Relaxed structures: NbN

Films of NbN with (110) faces were cut to different thicknesses. Each has the bulk's composition, and bare surfaces. The in-plane lattice was held at the bulk's, and all atoms relaxed.

NbN (I41md), relaxed in r2SCAN+D3(BJ)-ATM:
{"group": "I4_1md", "cell": {"a": 2.899, "c": 10.285}, "sites": [["N", "4a", 0, 0, 0.9179], ["Nb", "4a", 0, 0, 0.4995]]}

The (110) surface of NbN (I41md), 5.1 Å film, relaxed in r2SCAN:
10
Lattice="5.5479 -0.0004 0 -1.5204 3.816 0 0 0 17.118" pbc="T T F"
N 3.505 0.282 6.551
Nb 2.089 1.821 6.58
Nb -0.001 0.086 7.517
N 0.061 2.23 7.657
N 2.768 2.208 8.559
Nb 1.234 3.808 8.559
N 0.818 0.33 9.461
Nb -0.701 1.845 9.601
Nb 2.009 2.022 10.538
N 3.498 0.298 10.567

The (110) surface of NbN (I41md), 9.3 Å film, relaxed in r2SCAN:
18
Lattice="5.5479 -0.0004 0 -1.5204 3.816 0 0 0 21.2359" pbc="T T F"
N 3.534 0.273 6.578
Nb 2.089 1.816 6.605
Nb -0.02 0.098 7.507
N 0.079 2.237 7.633
N 2.792 2.21 8.556
Nb 1.251 3.796 8.572
N 0.765 0.313 9.571
Nb -0.752 1.912 9.582
N 3.546 0.308 10.618
Nb 2.003 1.903 10.618
Nb 0.008 0.003 11.654
N 0.01 2.207 11.665
Nb 2.759 0.013 12.664
N 2.787 2.224 12.68
N 0.836 0.338 13.603
Nb -0.707 1.823 13.729
Nb 2.005 2.026 14.631
N 3.513 0.324 14.658

The (110) surface of NbN (I41md), 9.3 Å film, relaxed in PBE:
18
Lattice="5.5627 -0.0001 0 -1.5242 3.8256 0 0 0 21.2359" pbc="T T F"
N 3.536 0.284 6.568
Nb 2.092 1.835 6.599
Nb -0.02 0.087 7.501
N 0.083 2.24 7.621
N 2.8 2.22 8.552
Nb 1.252 3.807 8.567
N 0.767 0.313 9.57
Nb -0.753 1.916 9.578
N 3.557 0.309 10.618
Nb 2.008 1.908 10.618
Nb 0.008 0.004 11.657
N 0.01 2.213 11.665
Nb 2.765 0.01 12.669
N 2.797 2.226 12.684
N 0.839 0.344 13.615
Nb -0.716 1.836 13.735
Nb 2.019 2.02 14.637
N 3.525 0.313 14.668

The (110) surface of NbN (I41md), 13.4 Å film, relaxed in r2SCAN:
26
Lattice="5.5479 -0.0004 0 -1.5204 3.816 0 0 0 25.3539" pbc="T T F"
N 3.538 0.274 6.585
Nb 2.093 1.818 6.613
Nb -0.016 0.098 7.51
N 0.084 2.24 7.638
N 2.795 2.209 8.566
Nb 1.255 3.797 8.578
N 0.771 0.316 9.575
Nb -0.747 1.918 9.584
N 3.554 0.302 10.632
Nb 2.011 1.899 10.633
Nb 5.54 0.001 11.647
N 0.013 2.217 11.649
N 2.795 2.219 12.677
Nb 1.25 3.814 12.677
N 0.774 0.308 13.705
Nb 4.783 1.901 13.707
N 3.548 0.316 14.722
Nb 2.006 1.912 14.721
Nb 0.016 0.002 15.77
N 0.017 2.209 15.779
Nb 2.762 0.015 16.776
N 2.788 2.227 16.788
N 0.842 0.339 17.716
Nb -0.704 1.825 17.844
Nb 2.01 2.028 18.741
N 3.517 0.326 18.769

The (110) surface of NbN (I41md), 13.4 Å film, relaxed in PBE:
26
Lattice="5.5627 -0.0001 0 -1.5242 3.8256 0 0 0 25.3539" pbc="T T F"
N 3.541 0.285 6.57
Nb 2.096 1.837 6.601
Nb -0.016 0.088 7.499
N 0.088 2.243 7.62
N 2.803 2.22 8.557
Nb 1.256 3.808 8.568
N 0.774 0.316 9.57
Nb -0.748 1.922 9.574
N 3.563 0.304 10.628
Nb 2.016 1.904 10.627
Nb 5.555 0 11.644
N 0.014 2.222 11.646
N 2.802 2.225 12.677
Nb 1.253 3.824 12.677
N 0.776 0.309 13.708
Nb 4.795 1.907 13.71
N 3.558 0.317 14.725
Nb 2.011 1.916 14.727
Nb 0.017 0.004 15.78
N 0.017 2.216 15.784
Nb 2.769 0.011 16.786
N 2.799 2.229 16.797
N 0.844 0.345 17.733
Nb -0.714 1.838 17.855
N 3.529 0.315 18.784
Nb 2.023 2.021 18.752

The (110) surface of NbN (I41md), 17.5 Å film, relaxed in r2SCAN:
34
Lattice="5.5479 -0.0004 0 -1.5204 3.816 0 0 0 29.4718" pbc="T T F"
N 3.54 0.274 6.59
Nb 2.096 1.819 6.618
Nb -0.014 0.099 7.515
N 0.086 2.241 7.643
N 2.798 2.21 8.571
Nb 1.258 3.798 8.583
N 0.774 0.316 9.58
Nb -0.744 1.919 9.589
N 3.556 0.303 10.638
Nb 2.013 1.9 10.638
Nb 5.542 0.001 11.652
N 0.016 2.218 11.654
N 2.796 2.217 12.685
Nb 1.252 3.815 12.682
N 0.778 0.31 13.709
Nb 4.786 1.906 13.709
N 3.553 0.31 14.736
Nb 2.011 1.907 14.736
Nb 5.546 -0.001 15.763
N 0.018 2.218 15.762
N 2.794 2.221 16.786
Nb 1.251 3.815 16.79
N 0.777 0.309 17.818
Nb 4.784 1.903 17.82
N 3.55 0.317 18.834
Nb 2.008 1.913 18.833
Nb 0.019 0.003 19.883
N 0.019 2.21 19.891
Nb 2.765 0.016 20.889
N 2.791 2.227 20.9
N 0.844 0.34 21.829
Nb -0.702 1.826 21.956
N 3.519 0.328 22.882
Nb 2.012 2.029 22.854

The (110) surface of NbN (I41md), 17.5 Å film, relaxed in PBE:
34
Lattice="5.5627 -0.0001 0 -1.5242 3.8256 0 0 0 29.4718" pbc="T T F"
N 3.544 0.286 6.57
Nb 2.099 1.838 6.602
Nb -0.014 0.088 7.499
N 0.091 2.244 7.621
N 2.805 2.22 8.557
Nb 1.258 3.809 8.568
N 0.776 0.317 9.569
Nb -0.745 1.923 9.574
N 3.566 0.305 10.629
Nb 2.018 1.906 10.628
Nb 5.557 0 11.643
N 0.016 2.224 11.646
N 2.804 2.222 12.68
Nb 1.255 3.824 12.676
N 0.78 0.311 13.707
Nb 4.798 1.911 13.706
N 3.562 0.311 14.736
Nb 2.016 1.911 14.736
Nb 5.56 0 15.766
N 0.018 2.223 15.765
N 2.802 2.227 16.792
Nb 1.255 3.825 16.796
N 0.779 0.31 17.826
Nb 4.796 1.908 17.828
N 3.561 0.318 18.843
Nb 2.013 1.917 18.844
Nb 0.019 0.005 19.898
N 0.019 2.217 19.902
Nb 2.771 0.012 20.904
N 2.801 2.23 20.915
N 0.847 0.346 21.851
Nb -0.711 1.839 21.973
N 3.532 0.317 22.902
Nb 2.025 2.022 22.87

The (110) surface of NbN (I41md), 17.5 Å film, relaxed in r2SCAN+D3(BJ)-ATM:
34
Lattice="5.5357 -0.0009 0 -1.5174 3.8085 0 0 0 29.4718" pbc="T T F"
N 3.533 0.274 6.601
Nb 2.089 1.816 6.63
Nb -0.013 0.097 7.527
N 0.085 2.237 7.654
N 2.792 2.206 8.582
Nb 1.255 3.79 8.595
N 0.772 0.315 9.59
Nb -0.743 1.914 9.599
N 3.548 0.303 10.645
Nb 2.008 1.896 10.646
Nb 5.53 0 11.658
N 0.016 2.214 11.66
N 2.79 2.212 12.689
Nb 1.248 3.807 12.685
N 0.777 0.31 13.711
Nb 4.775 1.902 13.711
N 3.545 0.309 14.736
Nb 2.006 1.903 14.736
Nb 5.533 -0.001 15.761
N 0.018 2.214 15.761
N 2.788 2.217 16.783
Nb 1.248 3.808 16.786
N 0.776 0.308 17.812
Nb 4.773 1.899 17.814
N 3.543 0.316 18.827
Nb 2.003 1.909 18.826
Nb 0.018 0.003 19.873
N 0.019 2.206 19.882
Nb 2.759 0.015 20.877
N 2.785 2.223 20.889
N 0.841 0.339 21.818
Nb -0.702 1.825 21.945
Nb 2.007 2.023 22.842
N 3.512 0.327 22.871
